Computed properties of BaPdIn (P213)

The starting structure is a calculated one from the Alexandria database (agm002307890).

How was it computed?
Our DFT code relaxed the cell in r2SCAN, with our DFT code's soft PAW datasets, plane waves to 500 eV, Gaussian smearing of 0.1 eV. That geometry also served for the hybrid HSE06 (our DFT code). A copy was also relaxed with PBEsol (our DFT code) and the machine-learned potential PET-OMat-S.

Computing times, on virtual CPUs of a shared AMD EPYC server
Method | k-points | One run
r2SCAN (our DFT code) | 5×5×5 | 95 s on 1 CPU
r2SCAN (VASP) | 5×5×5 | not given
PBEsol (our DFT code) | 5×5×5 | 50 s on 1 CPU
TM (VASP) | 5×5×5 | not given
r2SCAN+SOC (our DFT code) | 5×5×5 | 2 min on 2 CPUs
HSE06 (our DFT code) | 5×5×5 | 3.3 min on 8 CPUs
PET-OMat-S | n/a | under 1 s on 1 CPU
One run is the wall time to compute the 12-atom cell from scratch, at fixed geometry with those k-points, plus any analysis of its bands, orbitals and charges, which differs between methods.

HSE06 tends to make a metal's bands too wide and its moments too large, so a GGA is often nearer to measurement. The density of states is a broadened average over interpolated bands, and can be 20% or more from the value at the Fermi level itself.

Where are the atoms?
The crystal is cubic, P213 (No. 198), with a = 7.226 Å. Its sites are Pd 4a (0.177, 0.323, 0.677); In 4a (0.407, 0.407, 0.407); Ba 4a (0.081, 0.081, 0.081).

What is known of its stability?
At 0 K, PBEsol finds no imaginary vibration at the zone centre.

What does the calculation predict?
Formation energy (eV/atom): r2SCAN gives −0.670, PBEsol gives −0.555, PET-OMat-S gives −0.575
Volume per atom (Å³): r2SCAN gives 31.44, PBEsol gives 30.33, PET-OMat-S gives 32.16
Bulk modulus (GPa): PBEsol gives 41, PET-OMat-S gives 35
Density of states within 0.4 eV of E_F (states/eV per atom): r2SCAN gives 0.62, HSE06 gives 0.55, PBEsol gives 0.66
Shear modulus (GPa): PBEsol gives 7, PET-OMat-S gives 9
Debye temperature from elasticity (K): PBEsol gives 113, PET-OMat-S gives 129
Highest phonon at Γ (cm⁻¹): PBEsol gives 190, PET-OMat-S gives 176

It has no band gap in r2SCAN. It has none in HSE06 either.